Relaxed structures: Ir2CoAl

In Ir2CoAl, every Ir atom was replaced by Cu or Ag. Each began in the structure of Ir2CoAl, and the atoms and the lattice relaxed within its symmetry.

Cu2CoAl (P3m1), spin-polarized, relaxed in PBEsol (VASP):
{"group": "P3m1", "cell": {"a": 2.613, "c": 7.998}, "sites": [["Al", "1a", 0, 0, 0.7414], ["Co", "1b", "1/3", "2/3", 0.504], ["Cu", "1b", "1/3", "2/3", 0.9999], ["Cu", "1c", "2/3", "1/3", 0.2547]]}

Cu2CoAl (P3m1), held on the lattice of Ir2CoAl, spin-polarized, relaxed in PBEsol (VASP):
{"group": "P3m1", "cell": {"a": 2.714, "c": 8.225}, "sites": [["Al", "1a", 0, 0, 0.7397], ["Co", "1b", "1/3", "2/3", 0.5046], ["Cu", "1b", "1/3", "2/3", 0.9997], ["Cu", "1c", "2/3", "1/3", 0.2561]]}
